Relaxed structures: In3PAs2

In In3PAs2, one In atom in 12 (site 4 of 6) was replaced by Zn or Ga. All runs used one cell of 24 atoms, in which the atoms and the lattice relaxed.

In3PAs2 (Pm), relaxed in r2SCAN0:
{"group": "Pm", "cell": {"a": 7.35, "b": 4.242, "c": 10.396, "beta": 90.01}, "sites": [["As", "1a", 0.003, 0, 0.9967], ["As", "1a", 0.6661, 0, 0.6667], ["As", "1b", 0.497, 0.5, 0.0025], ["As", "1b", 0.8352, 0.5, 0.3329], ["In", "1a", 0.0068, 0, 0.7442], ["In", "1a", 0.3323, 0, 0.0915], ["In", "1a", 0.6609, 0, 0.4146], ["In", "1b", 0.1722, 0.5, 0.4187], ["In", "1b", 0.4933, 0.5, 0.75], ["In", "1b", 0.834, 0.5, 0.081], ["P", "1a", 0.3315, 0, 0.3369], ["P", "1b", 0.1676, 0.5, 0.6643]]}

In3PAs2 (Pm), relaxed in HSE06:
{"group": "Pm", "cell": {"a": 7.397, "b": 4.269, "c": 10.458, "beta": 90.0}, "sites": [["As", "1a", 0.0032, 0, 0.0034], ["As", "1a", 0.6661, 0, 0.3334], ["As", "1b", 0.4969, 0.5, 0.9974], ["As", "1b", 0.8352, 0.5, 0.667], ["In", "1a", 0.0071, 0, 0.256], ["In", "1a", 0.3323, 0, 0.9082], ["In", "1a", 0.6606, 0, 0.5855], ["In", "1b", 0.1725, 0.5, 0.5812], ["In", "1b", 0.493, 0.5, 0.2501], ["In", "1b", 0.834, 0.5, 0.9191], ["P", "1a", 0.3314, 0, 0.663], ["P", "1b", 0.1677, 0.5, 0.3358]]}

Zn substituting for In (site 4 of 6) in In3PAs2 (Pm), 1 in 12, relaxed in r2SCAN:
24
Lattice="0 -8.4628 0 -7.3264 -4.2314 -0.0023 -0.0034 4.2314 -10.4363" pbc="T T T"
In -1.269 -2.116 -9.585
In -1.216 2.116 -9.584
In -4.865 -4.191 -9.487
In -4.865 -0.04 -9.487
As -1.213 -2.116 -6.952
As -1.213 2.116 -6.963
P -4.89 -8.464 -6.934
P -4.89 -4.23 -6.934
In -6.06 -2.116 -6.056
In -6.054 -6.347 -6.03
In -2.488 -4.234 -6.033
In -2.488 0.003 -6.033
P -5.999 -6.347 -3.476
P -6.094 -2.116 -3.503
As -2.505 -8.345 -3.42
As -2.505 -4.349 -3.42
In -7.288 -8.436 -2.701
In -7.288 -4.258 -2.701
Zn -3.767 -6.347 -2.624
In -3.672 -2.116 -2.645
As -3.692 -6.347 -0.15
As -7.297 -8.472 -0.054
As -7.297 -4.222 -0.054
As -3.692 -10.578 -0.002

Zn substituting for In (site 4 of 6) in In3PAs2 (Pm), 1 in 12, relaxed in PBEsol:
24
Lattice="0 -8.4236 0 -7.2927 -4.2118 -0.0025 -0.0036 4.2118 -10.3911" pbc="T T T"
In -1.266 -2.106 -9.544
In -1.211 2.106 -9.547
In -4.84 -4.169 -9.44
In -4.84 -0.043 -9.44
P -4.868 -8.425 -6.901
P -4.868 -4.21 -6.901
As -1.207 -2.106 -6.921
As -1.208 2.106 -6.934
In -6.025 -6.318 -6.004
In -2.477 -4.214 -6.003
In -6.032 -2.106 -6.028
In -2.477 0.003 -6.003
P -5.968 -6.318 -3.462
P -6.065 -2.106 -3.487
As -2.497 -8.297 -3.399
As -2.497 -4.338 -3.399
In -7.253 -8.396 -2.694
In -7.253 -4.239 -2.694
Zn -3.757 -6.318 -2.617
In -3.653 -2.106 -2.639
As -3.676 -6.318 -0.16
As -7.26 -8.435 -0.057
As -7.26 -4.2 -0.057
As -3.679 -10.53 -0.005

Zn substituting for In (site 4 of 6) in In3PAs2 (Pm), 1 in 12, relaxed in HSE06:
24
Lattice="0 -8.4615 0 -7.3539 -4.2308 0.0153 0.0217 4.2308 -10.4138" pbc="T T T"
As -3.682 -6.346 -10.401
In -1.247 -2.115 -9.569
In -1.199 2.115 -9.566
In -4.864 -4.193 -9.456
In -4.864 -0.038 -9.456
P -4.893 -8.462 -6.899
P -4.893 -4.23 -6.899
As -1.2 -2.115 -6.932
As -1.201 2.115 -6.938
In -6.064 -6.346 -6.006
In -2.482 -4.231 -6.026
In -6.067 -2.115 -6.029
In -2.482 0 -6.026
P -6.027 -6.346 -3.452
P -6.108 -2.115 -3.473
As -2.498 -8.353 -3.408
As -2.498 -4.339 -3.408
In -7.309 -8.434 -2.685
In -7.309 -4.259 -2.685
Zn -3.773 -6.346 -2.618
In -3.68 -2.115 -2.637
As -3.703 -6.346 -0.117
As -7.325 -8.47 -0.032
As -7.325 -4.222 -0.032

Ga substituting for In (site 4 of 6) in In3PAs2 (Pm), 1 in 12, relaxed in r2SCAN:
24
Lattice="0 -8.4942 0 -7.3543 -4.2471 0.002 0.0028 4.2471 -10.3914" pbc="T T T"
As -3.698 -6.371 -10.366
In -4.896 -4.226 -9.473
In -1.246 -2.124 -9.545
In -4.896 -0.021 -9.473
In -1.22 2.124 -9.548
P -4.907 -4.238 -6.913
As -1.219 -2.124 -6.893
P -4.907 -0.009 -6.913
As -1.211 2.124 -6.926
In -6.059 -6.371 -6.036
In -2.502 -4.262 -6.045
In -6.082 -2.124 -6.047
In -2.502 0.015 -6.045
P -6.12 -2.124 -3.493
As -2.51 -8.402 -3.408
P -6.01 -6.371 -3.449
As -2.51 -4.34 -3.408
In -7.3 -8.494 -2.656
In -7.3 -4.247 -2.656
Ga -3.734 -6.371 -2.607
In -3.723 -2.124 -2.6
As -3.7 -6.371 -0.118
As -7.338 -8.499 -0.026
As -7.338 -4.242 -0.026

Ga substituting for In (site 4 of 6) in In3PAs2 (Pm), 1 in 12, relaxed in PBEsol:
24
Lattice="0 -8.4607 0 -7.3313 -4.2303 0.0018 0.0026 4.2303 -10.3586" pbc="T T T"
As -3.688 -6.346 -10.335
In -1.244 -2.115 -9.513
In -1.217 2.115 -9.519
In -4.881 -4.209 -9.436
In -4.881 -0.022 -9.436
P -4.892 -8.469 -6.888
P -4.892 -4.222 -6.888
As -1.214 -2.115 -6.872
As -1.206 2.115 -6.906
In -6.04 -6.346 -6.015
In -2.496 -4.245 -6.025
In -6.061 -2.115 -6.026
In -2.496 0.015 -6.025
P -6.1 -2.115 -3.483
As -2.499 -8.369 -3.397
P -5.994 -6.346 -3.441
As -2.499 -4.322 -3.397
In -7.275 -8.459 -2.653
In -7.275 -4.232 -2.653
Ga -3.726 -6.346 -2.601
In -3.713 -2.115 -2.594
As -3.69 -6.346 -0.117
As -7.313 -8.466 -0.03
As -7.313 -4.225 -0.03

Ga substituting for In (site 4 of 6) in In3PAs2 (Pm), 1 in 12, relaxed in r2SCAN0:
24
Lattice="0 -8.4356 0 -7.3053 -4.2178 0.003 0.0042 4.2178 -10.3343" pbc="T T T"
As -3.671 -6.327 -10.31
In -1.235 -2.109 -9.492
In -1.21 2.109 -9.494
In -4.862 -4.198 -9.421
In -4.862 -0.02 -9.421
P -4.873 -4.21 -6.875
As -1.21 -2.109 -6.857
P -4.873 -0.008 -6.875
As -1.202 2.109 -6.888
In -6.02 -6.327 -6.001
In -2.483 -4.232 -6.012
In -6.041 -2.109 -6.012
In -2.483 0.015 -6.012
P -6.078 -2.109 -3.472
As -2.491 -8.346 -3.391
P -5.974 -6.327 -3.43
As -2.491 -4.307 -3.391
In -7.253 -8.435 -2.639
Ga -3.707 -6.327 -2.591
In -7.253 -4.218 -2.639
In -3.697 -2.109 -2.585
As -3.675 -6.327 -0.113
As -7.289 -8.44 -0.025
As -7.289 -4.213 -0.025

Ga substituting for In (site 4 of 6) in In3PAs2 (Pm), 1 in 12, relaxed in HSE06:
24
Lattice="0 -8.4908 0 -7.3527 -4.2454 0.0025 0.0035 4.2454 -10.3969" pbc="T T T"
As -3.696 -6.368 -10.372
In -1.244 -2.123 -9.551
In -1.219 2.123 -9.553
In -4.895 -4.226 -9.474
In -4.895 -0.019 -9.474
P -4.906 -8.499 -6.914
P -4.906 -4.237 -6.914
As -1.218 -2.123 -6.9
As -1.21 2.123 -6.93
In -2.501 -4.26 -6.051
In -2.501 0.014 -6.051
In -6.059 -6.368 -6.037
In -6.079 -2.123 -6.048
P -6.015 -6.368 -3.452
P -6.117 -2.123 -3.494
As -2.506 -8.403 -3.413
As -2.506 -4.334 -3.413
In -7.297 -8.491 -2.657
In -7.297 -4.245 -2.657
Ga -3.734 -6.368 -2.608
In -3.723 -2.123 -2.602
As -3.7 -6.368 -0.11
As -7.336 -8.495 -0.026
As -7.336 -4.241 -0.026
